Trigonal Ge3Si5C5Sn3 from first principles

The starting structure is that of SiC (P6_3mc), with 3/8 of the C replaced by Ge and 3/8 of the Si replaced by Sn in one ordered arrangement.

The geometry is from rev-vdW-DF2 (VASP, 520 eV cutoff) under symmetry constraints.

Computing times, on virtual CPUs of a shared server
Method | k-points | Work | Runs | Total CPU time
rev-vdW-DF2 (VASP) | 11×11×1 | 5 cells of 16 atoms, relaxed | 46 | 25 h
revTPSS (VASP) | 11×11×1 | 5 cells of 16 atoms, fixed geometry | 5 | 10 h
This crystal was computed as one of a series. A total includes any relaxation, mostly from another method's geometry, and further runs for band edges, spin states, other properties or references, whose cells and meshes can differ.

A machine-learned potential finds that this structure, once disturbed, distorts and gains at least 12 meV per atom. The formation energy's elemental references include diamond-cubic C. The density of states is a broadened average over interpolated bands, and can be 20% or more from the value at the Fermi level itself.

The crystal is trigonal (P3m1). Its primitive cell in extended XYZ format, in Å:
16
Lattice="2.921 0 -1.6864 -2.921 0 -1.6864 0 26.6702 0" pbc="T T T"
C 0.974 10.436 -1.686
C 0 22.397 0
C 0.974 24.853 -1.686
C 0.974 19.328 -1.686
C 0 12.836 0
Si 0.974 22.961 -1.686
Si 0.974 17.473 -1.686
Si -0.974 25.437 -1.686
Si 0 10.924 0
Si 0 2.476 0
Ge 0 4.925 0
Ge -0.974 16.283 -1.686
Ge -0.974 1.167 -1.686
Sn 0 20.183 0
Sn 0.974 8.109 -1.686
Sn -0.974 13.63 -1.686

Formation energy (eV/atom): rev-vdW-DF2 gives 0.396
Volume per atom (Å³): rev-vdW-DF2 gives 16.42
Density of states within 0.4 eV of E_F (states/eV per atom): rev-vdW-DF2 gives 0.16

It has no band gap in rev-vdW-DF2.

In rev-vdW-DF2 it is unstable against its elements.